Relaxed structures: Li7Mg

In Li7Mg, one Mg atom in 6 was replaced by Zn or Ag. All runs used one cell of 48 atoms, in which the atoms and the lattice relaxed.

Zn substituting for Mg in Li7Mg (P-6m2), 1 in 6, relaxed in PBEsol:
{"group": "P-62m", "cell": {"a": 10.477, "c": 9.94}, "sites": [["Li", "3f", 0, 0.5, 0], ["Li", "3g", 0, 0.4979, 0.5], ["Li", "6i", 0, 0.1595, 0.2598], ["Li", "6i", 0, 0.664, 0.2472], ["Li", "6j", 0.1628, 0.331, 0], ["Li", "6k", 0.1596, 0.8382, 0.5], ["Li", "12l", 0.1668, 0.4966, 0.2505], ["Mg", "1a", 0, 0, 0], ["Mg", "2c", "1/3", "2/3", 0], ["Mg", "2d", "1/3", "2/3", 0.5], ["Zn", "1b", 0, 0, 0.5]]}

Ag substituting for Mg in Li7Mg (P-6m2), 1 in 6, relaxed in PBEsol:
{"group": "P-62m", "cell": {"a": 10.489, "c": 9.931}, "sites": [["Ag", "1a", 0, 0, 0], ["Li", "3f", 0, 0.4985, 0], ["Li", "3g", 0, 0.4997, 0.5], ["Li", "6i", 0, 0.1596, 0.24], ["Li", "6i", 0, 0.6631, 0.2531], ["Li", "6j", 0.1599, 0.8386, 0], ["Li", "6k", 0.1632, 0.331, 0.5], ["Li", "12l", 0.1669, 0.4966, 0.2496], ["Mg", "1b", 0, 0, 0.5], ["Mg", "2c", "1/3", "2/3", 0], ["Mg", "2d", "1/3", "2/3", 0.5]]}
